Relaxed structures: InGa6As7

One point defect at a time was put into InGa6As7: Ga vacancy (site 5 of 6); As vacancy (site 7 of 7). The perfect cell has 42 atoms. Its lattice was held, and the atoms relaxed.

InGa6As7 (Cm), relaxed in r2SCAN:
{"group": "Cm", "cell": {"a": 7.016, "b": 4.053, "c": 23.307, "beta": 95.77}, "sites": [["As", "2a", 0.0348, 0.5, 0.6047], ["As", "2a", 0.108, 0, 0.324], ["As", "2a", 0.1813, 0.5, 0.044], ["As", "2a", 0.2483, 0, 0.745], ["As", "2a", 0.3214, 0.5, 0.4643], ["As", "2a", 0.3945, 0, 0.1836], ["As", "2a", 0.4618, 0.5, 0.8855], ["Ga", "2a", 0.0701, 0.5, 0.7105], ["Ga", "2a", 0.1432, 0, 0.4298], ["Ga", "2a", 0.2164, 0.5, 0.1492], ["Ga", "2a", 0.2836, 0, 0.8508], ["Ga", "2a", 0.3567, 0.5, 0.5701], ["Ga", "2a", 0.4298, 0, 0.2894], ["In", "2a", 0.4997, 0.5, 0.9991]]}

A neutral Ga vacancy (site 5 of 6) in InGa6As7 (Cm), 42-atom cell, spin-polarized, relaxed in r2SCAN:
41
Lattice="6.0761 -3.508 -0.0008 -6.0775 -3.5106 0.0004 0.0027 2.3383 -23.1888" pbc="T T T"
In -2.028 -1.177 -23.186
In 2.021 -1.172 -23.186
In 0 2.336 -23.186
As -2.029 -3.525 -22.11
As 2.03 -3.51 -22.113
As -0.011 -0.001 -22.111
Ga -2.03 -3.572 -19.627
Ga 2.074 -3.483 -19.632
Ga -0.057 0.027 -19.628
As -4.056 -2.345 -18.912
As -0.003 -2.344 -18.913
As 4.045 -2.344 -18.684
Ga -4.049 -2.343 -16.439
Ga 0.001 -2.344 -16.44
As 2.113 -1.225 -15.752
As -2.023 -1.078 -15.752
As -0.084 -4.735 -15.75
Ga -0.002 -4.679 -13.309
Ga -2.02 -1.154 -13.307
Ga 2.039 -1.17 -13.31
As -2.021 -3.508 -12.471
As 2.031 -3.505 -12.468
As 0.005 0.004 -12.468
Ga -2.022 -3.501 -10.014
Ga 2.027 -3.507 -10.013
Ga 0.008 0.001 -10.013
As -4.047 -2.338 -9.193
As 0.004 -2.337 -9.193
As 4.055 -2.335 -9.201
Ga -4.048 -2.338 -6.735
Ga 0.002 -2.338 -6.735
Ga 4.054 -2.337 -6.74
As 0.001 -4.678 -5.924
As -2.023 -1.168 -5.921
As 2.028 -1.168 -5.925
Ga -0.001 -4.679 -3.462
Ga -2.026 -1.17 -3.456
Ga 2.026 -1.17 -3.462
As -2.026 -3.513 -2.645
As 2.023 -3.508 -2.645
As 0.002 0 -2.645
